Relaxed structures: SrAs2O6

Hydrostatic pressure was applied to SrAs2O6. The atoms and the lattice relaxed at each pressure.

SrAs2O6 (P-31m), relaxed in LDA (VASP):
{"group": "P-31m", "cell": {"a": 4.867, "c": 5.362}, "sites": [["As", "2d", "1/3", "2/3", 0.5], ["O", "6k", 0, 0.3822, 0.3055], ["Sr", "1a", 0, 0, 0]]}

SrAs2O6 (P-31m), at 2 GPa, relaxed in LDA (VASP):
{"group": "P-31m", "cell": {"a": 4.852, "c": 5.31}, "sites": [["As", "2d", "1/3", "2/3", 0.5], ["O", "6k", 0, 0.3823, 0.3038], ["Sr", "1a", 0, 0, 0]]}

SrAs2O6 (P-31m), at 4 GPa, relaxed in LDA (VASP):
{"group": "P-31m", "cell": {"a": 4.839, "c": 5.261}, "sites": [["As", "2d", "1/3", "2/3", 0.5], ["O", "6k", 0, 0.3825, 0.3021], ["Sr", "1a", 0, 0, 0]]}

SrAs2O6 (P-31m), at 8 GPa, relaxed in LDA (VASP):
{"group": "P-31m", "cell": {"a": 4.815, "c": 5.173}, "sites": [["As", "2d", "1/3", "2/3", 0.5], ["O", "6k", 0, 0.3831, 0.299], ["Sr", "1a", 0, 0, 0]]}
